Relaxed structures: W3MoS4Te4

Sheets with different numbers of (100) layers were taken from layered W3MoS4Te4, stacked as in the bulk. Indices refer to the conventional cell of the ordered crystal (Cm). Each sheet stands free in vacuum, and its atoms and in-plane lattice relaxed.

W3MoS4Te4 (Cm), relaxed in rVV10 (our DFT code):
{"group": "Cm", "cell": {"a": 14.188, "b": 3.408, "c": 11.775, "beta": 100.56}, "sites": [["Mo", "2a", 0.4991, 0.5, 0.4978], ["S", "2a", 0.1101, 0, 0.1831], ["S", "2a", 0.1112, 0.5, 0.9515], ["S", "2a", 0.3869, 0.5, 0.1339], ["S", "2a", 0.3872, 0, 0.9017], ["Te", "2a", 0.1314, 0.5, 0.435], ["Te", "2a", 0.1327, 0, 0.7048], ["Te", "2a", 0.3653, 0, 0.3763], ["Te", "2a", 0.3671, 0.5, 0.6455], ["W", "2a", 0.4985, 0, 0.2328], ["W", "2a", 0.4988, 0.5, 0.001], ["W", "2a", 0.4996, 0, 0.768]]}

W3MoS4Te4 (Cm), relaxed in optB88-vdW (CP2K):
{"group": "Cm", "cell": {"a": 14.367, "b": 3.402, "c": 11.766, "beta": 100.9}, "sites": [["Mo", "2a", 0.499, 0.5, 0.4977], ["S", "2a", 0.1078, 0, 0.1829], ["S", "2a", 0.1092, 0.5, 0.9531], ["S", "2a", 0.3888, 0.5, 0.1319], ["S", "2a", 0.3896, 0, 0.9018], ["Te", "2a", 0.1293, 0.5, 0.4347], ["Te", "2a", 0.1308, 0, 0.7066], ["Te", "2a", 0.3671, 0, 0.3744], ["Te", "2a", 0.3692, 0.5, 0.6461], ["W", "2a", 0.4983, 0, 0.2311], ["W", "2a", 0.499, 0.5, 0.001], ["W", "2a", 0.4998, 0, 0.77]]}

A sheet of W3MoS4Te4 (Cm), 1 layer, relaxed in r2SCAN+rVV10 (our DFT code):
12
Lattice="11.5655 0 0 0 3.353 0 0 0 16.7303" pbc="T T F"
Te 8.131 0 6.524
Te 5.047 1.676 6.533
S 2.132 0 6.832
S 10.993 1.676 6.836
W 3.981 0 8.365
W 10.119 0 8.365
W 1.26 1.676 8.365
Mo 7.086 1.676 8.365
S 2.132 0 9.898
S 10.993 1.676 9.894
Te 8.131 0 10.206
Te 5.047 1.676 10.197

A sheet of W3MoS4Te4 (Cm), 1 layer, relaxed in rVV10 (our DFT code):
12
Lattice="11.725 0 0 0 3.4031 0 0 0 16.7303" pbc="T T F"
Te 8.245 0 6.491
Te 5.116 1.702 6.499
S 2.16 0 6.81
S 11.145 1.702 6.814
W 4.034 0 8.365
W 10.262 0 8.365
W 1.278 1.702 8.365
Mo 7.184 1.702 8.365
S 2.16 0 9.92
S 11.145 1.702 9.916
Te 8.245 0 10.24
Te 5.116 1.702 10.231

A sheet of W3MoS4Te4 (Cm), 1 layer, relaxed in optB88-vdW (CP2K):
12
Lattice="11.7149 0 0 0 3.3986 0 0 0 16.7303" pbc="T T F"
Te 8.252 0 6.499
Te 5.095 1.699 6.508
S 2.148 0 6.823
S 11.149 1.699 6.827
W 4.006 0 8.365
W 10.276 0 8.365
W 1.277 1.699 8.365
Mo 7.178 1.699 8.365
S 2.148 0 9.908
S 11.149 1.699 9.904
Te 8.252 0 10.232
Te 5.095 1.699 10.223

A sheet of W3MoS4Te4 (Cm), 2 layers, relaxed in r2SCAN+rVV10 (our DFT code):
24
Lattice="11.5786 0 0 0 3.3531 0 0 0 23.7063" pbc="T T F"
Te 8.156 0 6.494
Te 5.06 1.677 6.497
S 2.141 0 6.806
S 11.023 1.677 6.81
W 3.992 0 8.332
W 10.15 0 8.336
W 1.275 1.677 8.342
Mo 7.099 1.677 8.329
S 2.149 0 9.878
S 11.021 1.677 9.872
Te 8.152 0 10.16
Te 5.054 1.677 10.164
Te 9.41 1.677 13.534
Te 6.317 0 13.557
S 0.693 0 13.83
S 3.401 1.677 13.829
W 2.526 0 15.363
Mo 8.362 0 15.378
W 5.244 1.677 15.38
W 11.402 1.677 15.367
S 0.696 0 16.894
S 3.391 1.677 16.901
Te 6.318 0 17.209
Te 9.414 1.677 17.214

A sheet of W3MoS4Te4 (Cm), 2 layers, relaxed in rVV10 (our DFT code):
24
Lattice="11.7472 0 0 0 3.4048 0 0 0 23.7063" pbc="T T F"
Te 8.272 0 6.478
Te 5.124 1.702 6.48
S 2.164 0 6.805
S 11.181 1.702 6.807
W 4.04 0 8.349
Mo 7.194 1.702 8.343
W 10.3 0 8.353
W 1.29 1.702 8.364
S 2.174 0 9.922
S 11.178 1.702 9.914
Te 8.266 0 10.2
Te 5.117 1.702 10.212
Te 6.411 0 13.516
Te 9.556 1.702 13.486
S 0.71 0 13.785
S 3.455 1.702 13.788
W 2.568 0 15.342
W 11.579 1.702 15.347
Mo 8.492 0 15.364
W 5.319 1.702 15.367
S 0.712 0 16.895
S 3.44 1.702 16.904
Te 6.414 0 17.228
Te 9.561 1.702 17.229

A sheet of W3MoS4Te4 (Cm), 2 layers, relaxed in optB88-vdW (CP2K):
24
Lattice="11.7382 0 0 0 3.4004 0 0 0 23.7063" pbc="T T F"
Te 8.274 0 6.452
Te 5.091 1.7 6.458
S 2.141 0 6.791
S 11.177 1.7 6.792
W 4.003 0 8.32
W 10.304 0 8.325
W 1.279 1.7 8.338
Mo 7.18 1.7 8.307
S 2.154 0 9.884
S 11.171 1.7 9.874
Te 8.261 0 10.158
Te 5.092 1.7 10.171
Te 9.568 1.7 13.527
Te 6.404 0 13.558
S 0.732 0 13.824
S 3.453 1.7 13.828
W 2.575 0 15.368
Mo 8.496 0 15.398
W 5.3 1.7 15.396
W 11.602 1.7 15.374
S 0.734 0 16.908
S 3.435 1.7 16.919
Te 6.4 0 17.251
Te 9.581 1.7 17.254
